Relaxed structures from a DFT study of SiGe (F-43m) with P on 6.25% of the Ge sites (1.5×10²¹ cm⁻³); ordered alloy, periodic array of neutral dopants, at the undoped r2SCAN lattice

They can include metastable forms, forms that only their symmetry keeps from distorting, and reference structures, such as a clean host or a free molecule. Many lattices were held, and may come from another functional.

A doped cell (Ge15Si16P), relaxed in r2SCAN on the undoped crystal's lattice:
{"group": "I-43m", "cell": {"a": 11.094}, "sites": [["Ge", "6b", 0, 0, 0.5], ["Ge", "24g", 0.0016, 0.2489, 0.7511], ["P", "2a", 0, 0, 0], ["Si", "8c", 0.1224, 0.1224, 0.1224], ["Si", "24g", 0.1246, 0.3741, 0.3741]]}
